Relaxed structures: SiC

Biaxial strain was applied to SiC in the (11-20) plane. Positive strain is tensile. The atoms and the rest of the lattice relaxed, so that the only stress is the imposed one.

SiC (R3m), +0.5% biaxial strain in the (11-20) plane, relaxed in LDA (VASP):
{"group": "Cm", "cell": {"a": 5.339, "b": 3.062, "c": 17.732, "beta": 95.76}, "sites": [["C", "2a", 0.0356, 0, 0.1071], ["C", "2a", 0.1054, 0.5, 0.8217], ["C", "2a", 0.2255, 0, 0.6784], ["C", "2a", 0.2508, 0.5, 0.2498], ["C", "2a", 0.3205, 0, 0.9643], ["C", "2a", 0.3458, 0.5, 0.5357], ["C", "2a", 0.4661, 0, 0.3931], ["Si", "2a", 0.0702, 0.5, 0.7143], ["Si", "2a", 0.1904, 0, 0.5714], ["Si", "2a", 0.2148, 0.5, 0.1427], ["Si", "2a", 0.2845, 0, 0.8573], ["Si", "2a", 0.3107, 0.5, 0.4286], ["Si", "2a", 0.43, 0, 0.2857], ["Si", "2a", 0.4997, 0.5, 0]]}

SiC (R3m), +1% biaxial strain in the (11-20) plane, relaxed in LDA (VASP):
{"group": "Cm", "cell": {"a": 5.366, "b": 3.057, "c": 17.82, "beta": 95.76}, "sites": [["C", "2a", 0.0356, 0, 0.107], ["C", "2a", 0.1037, 0.5, 0.8216], ["C", "2a", 0.225, 0, 0.6784], ["C", "2a", 0.2515, 0.5, 0.2497], ["C", "2a", 0.3196, 0, 0.9643], ["C", "2a", 0.3463, 0.5, 0.5356], ["C", "2a", 0.4677, 0, 0.393], ["Si", "2a", 0.0691, 0.5, 0.7144], ["Si", "2a", 0.1904, 0, 0.5714], ["Si", "2a", 0.2153, 0.5, 0.1428], ["Si", "2a", 0.2834, 0, 0.8573], ["Si", "2a", 0.3117, 0.5, 0.4287], ["Si", "2a", 0.4313, 0, 0.2857], ["Si", "2a", 0.4993, 0.5, 0.0001]]}

SiC (R3m), +1.5% biaxial strain in the (11-20) plane, relaxed in LDA (VASP):
{"group": "Cm", "cell": {"a": 5.392, "b": 3.053, "c": 17.908, "beta": 95.76}, "sites": [["C", "2a", 0.0355, 0, 0.107], ["C", "2a", 0.1022, 0.5, 0.8216], ["C", "2a", 0.2245, 0, 0.6783], ["C", "2a", 0.2522, 0.5, 0.2497], ["C", "2a", 0.3189, 0, 0.9642], ["C", "2a", 0.3468, 0.5, 0.5356], ["C", "2a", 0.4692, 0, 0.393], ["Si", "2a", 0.0682, 0.5, 0.7144], ["Si", "2a", 0.1904, 0, 0.5715], ["Si", "2a", 0.2157, 0.5, 0.1428], ["Si", "2a", 0.2824, 0, 0.8574], ["Si", "2a", 0.3127, 0.5, 0.4287], ["Si", "2a", 0.4324, 0, 0.2858], ["Si", "2a", 0.4991, 0.5, 0.0001]]}

SiC (R3m), +1.5% biaxial strain in the (11-20) plane, other dimensions held, relaxed in LDA (VASP):
{"group": "Cm", "cell": {"a": 5.392, "b": 3.067, "c": 17.908, "beta": 95.76}, "sites": [["C", "2a", 0.0356, 0, 0.107], ["C", "2a", 0.1036, 0.5, 0.8216], ["C", "2a", 0.2249, 0, 0.6783], ["C", "2a", 0.2516, 0.5, 0.2497], ["C", "2a", 0.3196, 0, 0.9643], ["C", "2a", 0.3464, 0.5, 0.5356], ["C", "2a", 0.4679, 0, 0.393], ["Si", "2a", 0.069, 0.5, 0.7143], ["Si", "2a", 0.1904, 0, 0.5714], ["Si", "2a", 0.2153, 0.5, 0.1428], ["Si", "2a", 0.2833, 0, 0.8573], ["Si", "2a", 0.3118, 0.5, 0.4287], ["Si", "2a", 0.4314, 0, 0.2857], ["Si", "2a", 0.4994, 0.5, 0.0001]]}
